Relaxed structures: Al6P3As2Sb

In Al6P3As2Sb, one Al atom in 36 (site 4 of 6) was replaced by Be, Si or Hg. All runs used one cell of 72 atoms, in which the atoms and the lattice relaxed.

Al6P3As2Sb (Cm), relaxed in r2SCAN (our DFT code):
{"group": "Cm", "cell": {"a": 13.272, "b": 4.001, "c": 11.319, "beta": 115.22}, "sites": [["Al", "2a", 0.0043, 0, 0.4984], ["Al", "2a", 0.1647, 0.5, 0.3362], ["Al", "2a", 0.1689, 0.5, 0.8172], ["Al", "2a", 0.3323, 0, 0.6652], ["Al", "2a", 0.3434, 0, 0.1791], ["Al", "2a", 0.4867, 0.5, 0.0034], ["As", "2a", 0.3343, 0.5, 0.2975], ["As", "2a", 0.4979, 0, 0.6182], ["P", "2a", 0.1676, 0, 0.4586], ["P", "2a", 0.3345, 0.5, 0.7867], ["P", "2a", 0.4997, 0, 0.1302], ["Sb", "2a", 0.1655, 0, 0.9593]]}

Al6P3As2Sb (Cm), relaxed in PBEsol (our DFT code):
{"group": "Cm", "cell": {"a": 13.247, "b": 3.995, "c": 11.299, "beta": 115.21}, "sites": [["Al", "2a", 0.0045, 0, 0.4983], ["Al", "2a", 0.1645, 0.5, 0.3363], ["Al", "2a", 0.169, 0.5, 0.8171], ["Al", "2a", 0.3322, 0, 0.6653], ["Al", "2a", 0.3435, 0, 0.1791], ["Al", "2a", 0.4864, 0.5, 0.0035], ["As", "2a", 0.3341, 0.5, 0.2975], ["As", "2a", 0.4977, 0, 0.6181], ["P", "2a", 0, 0.5, 0.1301], ["P", "2a", 0.1678, 0, 0.4586], ["P", "2a", 0.3348, 0.5, 0.7867], ["Sb", "2a", 0.1654, 0, 0.9594]]}

Al6P3As2Sb (Cm), relaxed in r2SCAN+D3(BJ)-ATM (our DFT code):
{"group": "Cm", "cell": {"a": 13.225, "b": 3.987, "c": 11.279, "beta": 115.22}, "sites": [["Al", "2a", 0.0043, 0, 0.4984], ["Al", "2a", 0.1647, 0.5, 0.3362], ["Al", "2a", 0.1689, 0.5, 0.8171], ["Al", "2a", 0.3323, 0, 0.6652], ["Al", "2a", 0.3434, 0, 0.1792], ["Al", "2a", 0.4866, 0.5, 0.0035], ["As", "2a", 0.3342, 0.5, 0.2975], ["As", "2a", 0.4978, 0, 0.6181], ["P", "2a", 0.1677, 0, 0.4586], ["P", "2a", 0.3347, 0.5, 0.7867], ["P", "2a", 0.4998, 0, 0.1302], ["Sb", "2a", 0.1654, 0, 0.9593]]}

Be substituting for Al (site 4 of 6) in Al6P3As2Sb (Cm), 1 in 36, relaxed in r2SCAN (our DFT code):
72
Lattice="-1.7924 5.9359 -10.2586 -1.7924 -5.9359 -10.2586 -13.2806 0 0.0242" pbc="T T T"
Sb -5.965 0 -20.102
Al -13.327 0 -18.537
P -15.683 0 -18.307
Al -2.988 -1.972 -17.074
Be -9.601 0 -17.065
Al -2.988 1.972 -17.074
As -5.409 -1.97 -16.6
As -11.894 0 -16.612
As -5.409 1.97 -16.6
Al -12.694 -1.929 -15.376
Al -6.142 0 -15.355
Al -12.694 1.929 -15.376
P -8.496 0 -15.054
P -15.061 -1.972 -14.952
P -15.061 1.972 -14.952
Al -8.983 -1.939 -13.726
Al -15.644 0 -13.692
Al -8.983 1.939 -13.726
As -4.783 -3.955 -13.313
As -11.425 -1.977 -13.307
As -4.801 0 -13.322
As -11.425 1.977 -13.307
As -4.783 3.955 -13.313
Al -12.128 -3.953 -12.088
Al -5.503 -1.975 -12.093
Al -12.137 0 -12.09
Al -5.503 1.975 -12.093
Al -12.128 3.953 -12.088
P -14.436 -3.957 -11.579
P -7.807 -1.986 -11.588
P -14.448 0 -11.577
P -7.807 1.986 -11.588
P -14.436 3.957 -11.579
Al -14.879 -1.981 -10.27
Al -8.216 0 -10.287
Al -14.879 1.981 -10.27
Al -8.203 -3.964 -10.236
Al -8.203 3.964 -10.236
Sb -10.813 -3.97 -9.844
Sb -4.19 -1.997 -9.843
Sb -10.817 0 -9.843
Sb -4.19 1.997 -9.843
Sb -10.813 3.97 -9.844
Al -4.995 -3.972 -8.325
Al -11.57 -1.987 -8.332
Al -4.945 0 -8.349
Al -11.57 1.987 -8.332
Al -4.995 3.972 -8.325
P -13.913 -1.981 -8.052
P -7.28 0 -8.057
P -13.913 1.981 -8.052
P -7.31 -4.059 -8
P -7.31 4.059 -8
Al -7.818 -2.025 -6.828
Al -1.192 0 -6.819
Al -7.818 2.025 -6.828
As -10.244 -1.988 -6.324
As -3.613 0 -6.337
As -10.244 1.988 -6.324
Al -4.295 -1.986 -5.1
Al -10.92 0 -5.097
Al -4.295 1.986 -5.1
P -6.647 -1.984 -4.698
P -13.279 0 -4.688
P -6.647 1.984 -4.698
Al -13.835 -1.985 -3.432
Al -7.19 0 -3.438
Al -13.835 1.985 -3.432
As -9.631 0 -3.045
Al -3.699 0 -1.832
P -6.003 0 -1.321
Al -13.069 0 -0.007

Be substituting for Al (site 4 of 6) in Al6P3As2Sb (Cm), 1 in 36, relaxed in PBEsol (our DFT code):
72
Lattice="-1.788 5.9212 -10.2425 -1.788 -5.9212 -10.2425 -13.2566 0 0.0256" pbc="T T T"
Sb -5.948 0 -20.069
Al -13.296 0 -18.499
P -15.65 0 -18.277
Al -2.977 -1.967 -17.048
Be -9.574 0 -17.038
Al -2.977 1.967 -17.048
As -5.394 -1.963 -16.573
As -11.842 0 -16.588
As -5.394 1.963 -16.573
Al -12.67 -1.918 -15.353
Al -12.67 1.918 -15.353
Al -6.138 0 -15.329
P -8.493 0 -15.047
P -15.03 -1.965 -14.929
P -15.03 1.965 -14.929
Al -8.963 -1.931 -13.707
Al -15.614 0 -13.67
Al -8.963 1.931 -13.707
As -4.769 -3.944 -13.293
As -11.4 -1.971 -13.286
As -4.791 0 -13.303
As -11.4 1.971 -13.286
As -4.769 3.944 -13.293
Al -12.109 -3.943 -12.067
Al -5.496 -1.97 -12.072
Al -12.12 0 -12.067
Al -5.496 1.97 -12.072
Al -12.109 3.943 -12.067
P -14.414 -3.947 -11.559
P -7.798 -1.983 -11.569
P -14.429 0 -11.558
P -7.798 1.983 -11.569
P -14.414 3.947 -11.559
Al -14.849 -1.977 -10.252
Al -8.195 0 -10.27
Al -14.849 1.977 -10.252
Al -8.18 -3.956 -10.215
Al -8.18 3.956 -10.215
Sb -10.789 -3.963 -9.83
Sb -4.183 -1.997 -9.827
Sb -10.794 0 -9.828
Sb -4.183 1.997 -9.827
Sb -10.789 3.963 -9.83
Al -4.993 -3.964 -8.308
Al -11.549 -1.984 -8.317
Al -4.938 0 -8.336
Al -11.549 1.984 -8.317
Al -4.993 3.964 -8.308
P -7.306 -4.066 -7.976
P -13.889 -1.977 -8.038
P -7.271 0 -8.043
P -13.889 1.977 -8.038
P -7.306 4.066 -7.976
Al -7.799 -2.024 -6.819
Al -14.443 0 -6.784
Al -7.799 2.024 -6.819
As -10.22 -1.985 -6.311
As -3.603 0 -6.327
As -10.22 1.985 -6.311
Al -4.29 -1.982 -5.091
Al -10.902 0 -5.087
Al -4.29 1.982 -5.091
P -6.638 -1.98 -4.691
P -13.256 0 -4.68
P -6.638 1.98 -4.691
Al -13.806 -1.981 -3.427
Al -7.173 0 -3.431
Al -13.806 1.981 -3.427
As -9.61 0 -3.039
Al -3.693 0 -1.826
P -5.996 0 -1.317
Al -13.039 0 -0.005

Be substituting for Al (site 4 of 6) in Al6P3As2Sb (Cm), 1 in 36, relaxed in r2SCAN+D3(BJ)-ATM (our DFT code):
72
Lattice="-1.7855 5.9135 -10.2228 -1.7855 -5.9135 -10.2228 -13.2339 0 0.0248" pbc="T T T"
Sb -5.941 0 -20.032
Al -13.278 0 -18.469
P -15.627 0 -18.243
Al -2.976 -1.964 -17.014
Be -9.566 0 -17.004
Al -2.976 1.964 -17.014
As -11.846 0 -16.554
As -5.388 -1.962 -16.541
As -5.388 1.962 -16.541
Al -12.649 -1.921 -15.322
Al -6.121 0 -15.301
Al -12.649 1.921 -15.322
P -8.468 0 -15.004
P -15.007 -1.964 -14.899
P -15.007 1.964 -14.899
Al -8.951 -1.931 -13.679
Al -8.951 1.931 -13.679
Al -15.588 0 -13.644
As -4.764 -3.94 -13.267
As -11.382 -1.969 -13.26
As -4.782 0 -13.276
As -11.382 1.969 -13.26
As -4.764 3.94 -13.267
Al -5.484 -1.968 -12.051
Al -5.484 1.968 -12.051
Al -12.086 -3.938 -12.046
Al -12.095 0 -12.047
Al -12.086 3.938 -12.046
P -14.386 -3.942 -11.538
P -7.78 -1.979 -11.548
P -14.399 0 -11.536
P -7.78 1.979 -11.548
P -14.386 3.942 -11.538
Al -8.185 0 -10.251
Al -8.172 -3.95 -10.199
Al -14.825 -1.974 -10.233
Al -14.825 1.974 -10.233
Al -8.172 3.95 -10.199
Sb -10.773 -3.956 -9.81
Sb -4.175 -1.991 -9.809
Sb -10.778 0 -9.809
Sb -4.175 1.991 -9.809
Sb -10.773 3.956 -9.81
Al -4.979 -3.958 -8.294
Al -11.53 -1.98 -8.302
Al -4.929 0 -8.318
Al -11.53 1.98 -8.302
Al -4.979 3.958 -8.294
P -7.287 -4.046 -7.97
P -13.865 -1.974 -8.023
P -7.256 0 -8.028
P -13.865 1.974 -8.023
P -7.287 4.046 -7.97
Al -7.79 -2.018 -6.804
Al -1.188 0 -6.795
Al -7.79 2.018 -6.804
As -10.207 -1.98 -6.301
As -3.599 0 -6.315
As -10.207 1.98 -6.301
Al -4.28 -1.979 -5.082
Al -10.881 0 -5.078
Al -4.28 1.979 -5.082
P -6.624 -1.977 -4.682
P -13.232 0 -4.671
P -6.624 1.977 -4.682
Al -13.786 -1.978 -3.42
Al -7.164 0 -3.425
Al -13.786 1.978 -3.42
As -9.595 0 -3.034
Al -3.685 0 -1.825
P -5.983 0 -1.316
Al -13.021 0 -0.006

Be substituting for Al (site 4 of 6) in Al6P3As2Sb (Cm), 1 in 36, relaxed in HSE06 (our DFT code):
72
Lattice="-1.7921 5.9338 -10.2553 -1.7921 -5.9338 -10.2553 -13.2784 0 0.0241" pbc="T T T"
Sb -5.963 0 -20.095
Al -13.324 0 -18.53
P -15.679 0 -18.302
Al -2.984 -1.971 -17.069
Be -9.595 0 -17.06
Al -2.984 1.971 -17.069
As -5.407 -1.968 -16.596
As -11.884 0 -16.609
As -5.407 1.968 -16.596
Al -12.693 -1.927 -15.372
Al -12.693 1.927 -15.372
Al -6.144 0 -15.35
P -8.499 0 -15.055
P -15.058 -1.971 -14.947
P -15.058 1.971 -14.947
Al -8.98 -1.937 -13.723
Al -15.64 0 -13.687
Al -8.98 1.937 -13.723
As -4.783 -3.953 -13.308
As -11.423 -1.976 -13.302
As -4.801 0 -13.317
As -11.423 1.976 -13.302
As -4.783 3.953 -13.308
Al -12.128 -3.951 -12.081
Al -5.504 -1.975 -12.086
Al -12.138 0 -12.082
Al -5.504 1.975 -12.086
Al -12.128 3.951 -12.081
P -14.435 -3.956 -11.574
P -7.808 -1.986 -11.583
P -14.449 0 -11.572
P -7.808 1.986 -11.583
P -14.435 3.956 -11.574
Al -14.878 -1.981 -10.266
Al -8.215 0 -10.284
Al -14.878 1.981 -10.266
Al -8.201 -3.964 -10.231
Al -8.201 3.964 -10.231
Sb -10.81 -3.97 -9.842
Sb -4.191 -1.998 -9.839
Sb -10.815 0 -9.841
Sb -4.191 1.998 -9.839
Sb -10.81 3.97 -9.842
Al -4.996 -3.972 -8.324
Al -11.569 -1.987 -8.331
Al -4.945 0 -8.349
Al -11.569 1.987 -8.331
Al -4.996 3.972 -8.324
P -13.91 -1.981 -8.05
P -7.278 0 -8.056
P -13.91 1.981 -8.05
P -7.31 -4.063 -7.995
P -7.31 4.063 -7.995
Al -7.813 -2.026 -6.828
Al -14.467 0 -6.794
Al -7.813 2.026 -6.828
As -10.241 -1.988 -6.323
As -3.612 0 -6.337
As -10.241 1.988 -6.323
Al -4.296 -1.986 -5.099
Al -10.919 0 -5.095
Al -4.296 1.986 -5.099
P -6.647 -1.984 -4.697
P -13.277 0 -4.687
P -6.647 1.984 -4.697
Al -13.831 -1.985 -3.431
Al -7.186 0 -3.436
Al -13.831 1.985 -3.431
As -9.629 0 -3.043
Al -3.699 0 -1.828
P -6.003 0 -1.32
Al -13.067 0 -0.007

Si substituting for Al (site 4 of 6) in Al6P3As2Sb (Cm), 1 in 36, relaxed in r2SCAN (our DFT code):
72
Lattice="-1.8114 6.0001 -10.2357 -1.8114 -6.0001 -10.2357 -13.2359 0 -0.0084" pbc="T T T"
Sb -5.994 0 -20.06
Al -13.321 0 -18.631
P -15.664 0 -18.289
Al -16.235 -1.998 -17.055
Al -16.235 1.998 -17.055
Si -9.614 0 -17.047
As -5.422 -2.002 -16.563
As -11.977 0 -16.581
As -5.422 2.002 -16.563
Al -6.092 0 -15.36
Al -12.681 -2.016 -15.341
Al -12.681 2.016 -15.341
P -8.486 0 -14.981
P -15.043 -1.989 -14.947
P -15.043 1.989 -14.947
Al -9.009 -2.012 -13.683
Al -15.618 0 -13.69
Al -9.009 2.012 -13.683
As -4.797 -3.996 -13.286
As -11.432 -1.996 -13.276
As -4.826 0 -13.29
As -11.432 1.996 -13.276
As -4.797 3.996 -13.286
Al -12.118 -4.003 -12.076
Al -5.501 -2.002 -12.077
Al -12.136 0 -12.065
Al -5.501 2.002 -12.077
Al -12.118 4.003 -12.076
P -14.423 -3.998 -11.573
P -7.807 -1.998 -11.577
P -14.448 0 -11.568
P -7.807 1.998 -11.577
P -14.423 3.998 -11.573
Al -8.237 -4.01 -10.283
Al -14.874 -2.005 -10.273
Al -8.238 0 -10.279
Al -14.874 2.005 -10.273
Al -8.237 4.01 -10.283
Sb -10.811 -3.988 -9.83
Sb -4.23 -2.007 -9.811
Sb -10.82 0 -9.828
Sb -4.23 2.007 -9.811
Sb -10.811 3.988 -9.83
Al -4.922 -4.022 -8.354
Al -11.551 -1.996 -8.372
Al -4.934 0 -8.358
Al -11.551 1.996 -8.372
Al -4.922 4.022 -8.354
P -13.891 -2 -8.06
P -7.274 0 -8.057
P -13.891 2 -8.06
P -7.284 -4.052 -8.02
P -7.284 4.052 -8.02
Al -7.823 -1.999 -6.8
Al -14.437 0 -6.816
Al -7.823 1.999 -6.8
As -10.237 -1.994 -6.34
As -3.621 0 -6.328
As -10.237 1.994 -6.34
Al -4.277 -1.998 -5.102
Al -10.897 0 -5.104
Al -4.277 1.998 -5.102
P -6.634 -2 -4.696
P -13.249 0 -4.704
P -6.634 2 -4.696
Al -13.786 -2.004 -3.455
Al -13.786 2.004 -3.455
Al -7.181 0 -3.443
As -9.613 0 -3.049
Al -3.669 0 -1.843
P -5.979 0 -1.339
Al -13.021 0 -0.04

Si substituting for Al (site 4 of 6) in Al6P3As2Sb (Cm), 1 in 36, relaxed in PBEsol (our DFT code):
72
Lattice="-1.8069 5.9886 -10.2186 -1.8069 -5.9886 -10.2186 -13.2079 0 -0.0075" pbc="T T T"
Sb -5.971 0 -20.031
Al -13.291 0 -18.6
P -15.63 0 -18.257
Al -16.194 -1.994 -17.027
Si -9.598 0 -17.017
Al -16.194 1.994 -17.027
As -11.951 0 -16.551
As -5.404 -1.999 -16.533
As -5.404 1.999 -16.533
Al -12.657 -2.013 -15.314
Al -6.083 0 -15.338
Al -12.657 2.013 -15.314
P -8.471 0 -14.965
P -15.011 -1.984 -14.921
P -15.011 1.984 -14.921
Al -8.988 -2.009 -13.662
Al -15.585 0 -13.668
Al -8.988 2.009 -13.662
As -4.781 -3.988 -13.265
As -11.406 -1.99 -13.25
As -4.817 0 -13.268
As -11.406 1.99 -13.25
As -4.781 3.988 -13.265
Al -12.095 -3.995 -12.055
Al -5.492 -1.999 -12.057
Al -5.492 1.999 -12.057
Al -12.095 3.995 -12.055
Al -12.12 0 -12.041
P -14.396 -3.99 -11.552
P -7.794 -1.994 -11.557
P -7.794 1.994 -11.557
P -14.396 3.99 -11.552
P -14.43 0 -11.545
Al -8.212 -4.005 -10.266
Al -14.843 -2.003 -10.254
Al -8.214 0 -10.262
Al -14.843 2.003 -10.254
Al -8.212 4.005 -10.266
Sb -10.784 -3.979 -9.816
Sb -4.225 -2.005 -9.794
Sb -10.794 0 -9.813
Sb -4.225 2.005 -9.794
Sb -10.784 3.979 -9.816
Al -11.53 -1.991 -8.358
Al -11.53 1.991 -8.358
Al -4.911 -4.021 -8.337
Al -4.926 0 -8.341
Al -4.911 4.021 -8.337
P -7.27 -4.055 -8.002
P -13.866 -1.996 -8.046
P -7.263 0 -8.043
P -13.866 1.996 -8.046
P -7.27 4.055 -8.002
Al -7.802 -1.998 -6.788
Al -14.402 0 -6.805
Al -7.802 1.998 -6.788
As -10.212 -1.99 -6.329
As -3.609 0 -6.315
As -10.212 1.99 -6.329
Al -4.269 -1.994 -5.092
Al -10.876 0 -5.094
Al -4.269 1.994 -5.092
P -6.62 -1.996 -4.687
P -13.222 0 -4.696
P -6.62 1.996 -4.687
Al -13.751 -2.001 -3.45
Al -13.751 2.001 -3.45
Al -7.163 0 -3.438
As -9.59 0 -3.043
Al -3.659 0 -1.841
P -5.967 0 -1.339
Al -12.981 0 -0.039

Si substituting for Al (site 4 of 6) in Al6P3As2Sb (Cm), 1 in 36, relaxed in r2SCAN+D3(BJ)-ATM (our DFT code):
72
Lattice="-1.8039 5.9767 -10.1981 -1.8039 -5.9767 -10.1981 -13.1873 0 -0.0073" pbc="T T T"
Sb -5.968 0 -19.988
Al -13.271 0 -18.561
P -15.606 0 -18.22
Al -16.173 -1.99 -16.991
Si -9.58 0 -16.983
Al -16.173 1.99 -16.991
As -5.399 -1.994 -16.501
As -11.93 0 -16.519
As -5.399 1.994 -16.501
Al -12.635 -2.008 -15.284
Al -6.07 0 -15.305
Al -12.635 2.008 -15.284
P -14.987 -1.98 -14.891
P -8.455 0 -14.929
P -14.987 1.98 -14.891
Al -8.975 -2.005 -13.633
Al -15.56 0 -13.639
Al -8.975 2.005 -13.633
As -4.776 -3.98 -13.238
As -11.388 -1.987 -13.226
As -4.807 0 -13.241
As -11.388 1.987 -13.226
As -4.776 3.98 -13.238
Al -12.073 -3.987 -12.031
Al -5.48 -1.995 -12.033
Al -12.094 0 -12.02
Al -5.48 1.995 -12.033
Al -12.073 3.987 -12.031
P -14.37 -3.982 -11.529
P -7.778 -1.99 -11.534
P -14.398 0 -11.524
P -7.778 1.99 -11.534
P -14.37 3.982 -11.529
Al -8.204 -3.996 -10.245
Al -14.818 -1.998 -10.234
Al -8.205 0 -10.241
Al -14.818 1.998 -10.234
Al -8.204 3.996 -10.245
Sb -10.769 -3.972 -9.794
Sb -4.214 -2 -9.775
Sb -10.778 0 -9.792
Sb -4.214 2 -9.775
Sb -10.769 3.972 -9.794
Al -4.904 -4.009 -8.321
Al -11.51 -1.987 -8.34
Al -4.916 0 -8.325
Al -11.51 1.987 -8.34
Al -4.904 4.009 -8.321
P -7.258 -4.04 -7.988
P -13.842 -1.992 -8.029
P -7.249 0 -8.026
P -13.842 1.992 -8.029
P -7.258 4.04 -7.988
Al -7.794 -1.992 -6.773
Al -14.383 0 -6.79
Al -7.794 1.992 -6.773
As -10.198 -1.986 -6.315
As -3.605 0 -6.303
As -10.198 1.986 -6.315
Al -4.261 -1.99 -5.083
Al -10.857 0 -5.084
Al -4.261 1.99 -5.083
P -6.609 -1.992 -4.678
P -13.201 0 -4.686
P -6.609 1.992 -4.678
Al -13.734 -1.996 -3.442
Al -7.154 0 -3.431
Al -13.734 1.996 -3.442
As -9.576 0 -3.037
Al -3.654 0 -1.837
P -5.957 0 -1.335
Al -12.969 0 -0.039

Si substituting for Al (site 4 of 6) in Al6P3As2Sb (Cm), 1 in 36, relaxed in HSE06 (VASP):
72
Lattice="-1.8097 5.9928 -10.2278 -1.8097 -5.9928 -10.2278 -13.2208 0 -0.0088" pbc="T T T"
Sb -5.986 0 -20.046
Al -13.305 0 -18.616
P -15.645 0 -18.276
Al -16.214 -1.995 -17.043
Si -9.601 0 -17.034
Al -16.214 1.995 -17.043
As -5.416 -1.999 -16.551
As -11.96 0 -16.57
As -5.416 1.999 -16.551
Al -12.668 -2.013 -15.33
Al -6.089 0 -15.349
Al -12.668 2.013 -15.33
P -8.48 0 -14.975
P -15.026 -1.986 -14.936
P -15.026 1.986 -14.936
Al -8.997 -2.01 -13.673
Al -15.6 0 -13.68
Al -8.997 2.01 -13.673
As -4.792 -3.99 -13.277
As -11.42 -1.992 -13.265
As -4.823 0 -13.28
As -11.42 1.992 -13.265
As -4.792 3.99 -13.277
Al -12.107 -3.998 -12.066
Al -5.498 -2 -12.067
Al -12.127 0 -12.054
Al -5.498 2 -12.067
Al -12.107 3.998 -12.066
P -14.408 -3.993 -11.564
P -7.8 -1.995 -11.567
P -14.436 0 -11.558
P -7.8 1.995 -11.567
P -14.408 3.993 -11.564
Al -8.224 -4.006 -10.275
Al -14.858 -2.003 -10.264
Al -8.225 0 -10.271
Al -14.858 2.003 -10.264
Al -8.224 4.006 -10.275
Sb -10.798 -3.983 -9.823
Sb -4.228 -2.006 -9.802
Sb -10.807 0 -9.82
Sb -4.228 2.006 -9.802
Sb -10.798 3.983 -9.823
Al -11.539 -1.993 -8.367
Al -4.931 0 -8.351
Al -11.539 1.993 -8.367
Al -4.92 -4.02 -8.347
Al -4.92 4.02 -8.347
P -13.876 -1.998 -8.055
P -7.266 0 -8.052
P -13.876 1.998 -8.055
P -7.278 -4.054 -8.012
P -7.278 4.054 -8.012
Al -7.811 -1.997 -6.796
Al -14.418 0 -6.812
Al -7.811 1.997 -6.796
As -10.225 -1.992 -6.336
As -3.616 0 -6.323
As -10.225 1.992 -6.336
Al -4.273 -1.997 -5.098
Al -10.886 0 -5.1
Al -4.273 1.997 -5.098
P -6.626 -1.997 -4.693
P -13.235 0 -4.701
P -6.626 1.997 -4.693
Al -13.768 -2.002 -3.453
Al -13.768 2.002 -3.453
Al -7.172 0 -3.441
As -9.603 0 -3.046
Al -3.665 0 -1.842
P -5.972 0 -1.339
Al -13.001 0 -0.04

Hg substituting for Al (site 4 of 6) in Al6P3As2Sb (Cm), 1 in 36, spin-polarized, relaxed in r2SCAN (our DFT code):
72
Lattice="-1.7999 5.9615 -10.3033 -1.7999 -5.9615 -10.3033 -13.3285 0 0.0229" pbc="T T T"
Sb -6.019 0 -20.197
Al -13.466 0 -18.659
P -15.81 0 -18.401
Al -3.01 -1.989 -17.147
Hg -9.631 0 -17.138
Al -3.01 1.989 -17.147
As -5.436 -1.986 -16.667
As -5.436 1.986 -16.667
As -12.219 0 -16.632
Al -12.799 -1.984 -15.409
Al -6.095 0 -15.394
Al -12.799 1.984 -15.409
P -15.159 -2.004 -14.997
P -15.159 2.004 -14.997
P -8.393 0 -14.899
Al -9.005 -1.976 -13.747
Al -15.674 0 -13.738
Al -9.005 1.976 -13.747
As -4.822 -3.981 -13.362
As -11.46 -1.993 -13.37
As -4.773 0 -13.358
As -11.46 1.993 -13.37
As -4.822 3.981 -13.362
Al -12.143 0 -12.153
Al -12.17 -3.972 -12.137
Al -5.516 -1.982 -12.149
Al -5.516 1.982 -12.149
Al -12.17 3.972 -12.137
P -14.488 -3.977 -11.632
P -7.825 -1.987 -11.639
P -14.449 0 -11.638
P -7.825 1.987 -11.639
P -14.488 3.977 -11.632
Al -8.249 -3.952 -10.331
Al -14.896 -1.98 -10.329
Al -8.249 0 -10.329
Al -14.896 1.98 -10.329
Al -8.249 3.952 -10.331
Sb -10.858 -3.989 -9.878
Sb -4.159 -1.97 -9.914
Sb -10.85 0 -9.882
Sb -4.159 1.97 -9.914
Sb -10.858 3.989 -9.878
Al -4.955 -3.944 -8.393
Al -11.606 -1.993 -8.37
Al -4.952 0 -8.384
Al -11.606 1.993 -8.37
Al -4.955 3.944 -8.393
P -7.264 -3.858 -8.177
P -7.264 3.858 -8.177
P -13.955 -1.988 -8.088
P -7.292 0 -8.1
P -13.955 1.988 -8.088
Al -7.85 -1.983 -6.855
Al -7.85 1.983 -6.855
Al -14.52 0 -6.826
As -3.622 0 -6.364
As -10.286 -1.992 -6.349
As -10.286 1.992 -6.349
Al -4.313 -1.989 -5.121
Al -10.967 0 -5.116
Al -4.313 1.989 -5.121
P -6.672 -1.989 -4.721
P -13.335 0 -4.704
P -6.672 1.989 -4.721
Al -7.226 0 -3.458
Al -13.91 -1.982 -3.434
Al -13.91 1.982 -3.434
As -9.672 0 -3.057
Al -3.745 0 -1.838
P -6.05 0 -1.331
Al -13.152 0 -0.022

Hg substituting for Al (site 4 of 6) in Al6P3As2Sb (Cm), 1 in 36, spin-polarized, relaxed in PBEsol (our DFT code):
72
Lattice="-1.7954 5.9477 -10.286 -1.7954 -5.9477 -10.286 -13.3051 0 0.0246" pbc="T T T"
Sb -6.005 0 -20.163
Al -13.44 0 -18.623
P -15.783 0 -18.369
Al -2.999 -1.984 -17.12
Hg -9.598 0 -17.11
Al -2.999 1.984 -17.12
As -5.421 -1.981 -16.639
As -12.17 0 -16.607
As -5.421 1.981 -16.639
Al -12.778 -1.977 -15.382
Al -6.086 0 -15.366
Al -12.778 1.977 -15.382
P -15.132 -1.999 -14.972
P -15.132 1.999 -14.972
P -8.385 0 -14.885
Al -8.985 -1.972 -13.725
Al -15.639 0 -13.714
Al -8.985 1.972 -13.725
As -4.81 -3.972 -13.338
As -11.435 -1.99 -13.349
As -4.759 0 -13.336
As -11.435 1.99 -13.349
As -4.81 3.972 -13.338
Al -12.149 -3.962 -12.112
Al -5.51 -1.977 -12.126
Al -12.118 0 -12.13
Al -5.51 1.977 -12.126
Al -12.149 3.962 -12.112
P -14.465 -3.968 -11.611
P -7.817 -1.982 -11.619
P -14.423 0 -11.618
P -7.817 1.982 -11.619
P -14.465 3.968 -11.611
Al -8.232 -3.944 -10.312
Al -14.863 -1.975 -10.31
Al -8.231 0 -10.31
Al -14.863 1.975 -10.31
Al -8.232 3.944 -10.312
Sb -10.836 -3.981 -9.86
Sb -4.148 -1.964 -9.9
Sb -10.828 0 -9.864
Sb -4.148 1.964 -9.9
Sb -10.836 3.981 -9.86
Al -4.948 -3.932 -8.377
Al -11.585 -1.989 -8.355
Al -4.945 0 -8.367
Al -11.585 1.989 -8.355
Al -4.948 3.932 -8.377
P -7.258 -3.861 -8.156
P -7.258 3.861 -8.156
P -13.932 -1.984 -8.073
P -7.283 0 -8.087
P -13.932 1.984 -8.073
Al -7.833 -1.98 -6.844
Al -14.49 0 -6.815
Al -7.833 1.98 -6.844
As -3.611 0 -6.351
As -10.263 -1.989 -6.335
As -10.263 1.989 -6.335
Al -4.308 -1.984 -5.11
Al -10.951 0 -5.105
Al -4.308 1.984 -5.11
P -6.662 -1.985 -4.714
P -13.313 0 -4.695
P -6.662 1.985 -4.714
Al -7.212 0 -3.453
Al -13.883 -1.977 -3.427
Al -13.883 1.977 -3.427
As -9.653 0 -3.051
Al -3.744 0 -1.831
P -6.047 0 -1.328
Al -13.126 0 -0.021

Hg substituting for Al (site 4 of 6) in Al6P3As2Sb (Cm), 1 in 36, spin-polarized, relaxed in r2SCAN+D3(BJ)-ATM (our DFT code):
72
Lattice="-1.793 5.9391 -10.2676 -1.793 -5.9391 -10.2676 -13.2815 0 0.0236" pbc="T T T"
Sb -5.996 0 -20.127
Al -13.419 0 -18.593
P -15.756 0 -18.337
Al -2.998 -1.982 -17.088
Hg -9.594 0 -17.078
Al -2.998 1.982 -17.088
As -5.414 -1.979 -16.609
As -12.172 0 -16.573
As -5.414 1.979 -16.609
Al -12.753 -1.977 -15.355
Al -12.753 1.977 -15.355
Al -6.073 0 -15.34
P -15.105 -1.996 -14.945
P -15.105 1.996 -14.945
P -8.363 0 -14.848
Al -8.972 -1.969 -13.7
Al -15.617 0 -13.69
Al -8.972 1.969 -13.7
As -4.803 -3.966 -13.316
As -11.418 -1.986 -13.324
As -4.753 0 -13.312
As -11.418 1.986 -13.324
As -4.803 3.966 -13.316
Al -12.126 -3.957 -12.094
Al -5.496 -1.974 -12.107
Al -12.098 0 -12.111
Al -5.496 1.974 -12.107
Al -12.126 3.957 -12.094
P -14.438 -3.962 -11.592
P -7.799 -1.979 -11.599
P -14.398 0 -11.598
P -7.799 1.979 -11.599
P -14.438 3.962 -11.592
Al -8.219 -3.938 -10.295
Al -14.841 -1.972 -10.292
Al -8.218 0 -10.293
Al -14.841 1.972 -10.292
Al -8.219 3.938 -10.295
Sb -4.142 -1.963 -9.88
Sb -4.142 1.963 -9.88
Sb -10.818 -3.974 -9.843
Sb -10.81 0 -9.848
Sb -10.818 3.974 -9.843
Al -4.938 -3.929 -8.362
Al -4.935 0 -8.353
Al -4.938 3.929 -8.362
Al -11.565 -1.986 -8.34
Al -11.565 1.986 -8.34
P -7.24 -3.844 -8.148
P -13.907 -1.981 -8.059
P -7.267 0 -8.072
P -13.907 1.981 -8.059
P -7.24 3.844 -8.148
Al -7.823 -1.976 -6.83
Al -14.469 0 -6.801
Al -7.823 1.976 -6.83
As -10.248 -1.985 -6.325
As -3.608 0 -6.341
As -10.248 1.985 -6.325
Al -4.298 -1.981 -5.103
Al -10.929 0 -5.097
Al -4.298 1.981 -5.103
P -6.649 -1.982 -4.705
P -13.289 0 -4.687
P -6.649 1.982 -4.705
Al -13.861 -1.974 -3.421
Al -7.2 0 -3.447
Al -13.861 1.974 -3.421
As -9.637 0 -3.047
Al -3.733 0 -1.832
P -6.03 0 -1.327
Al -13.105 0 -0.022
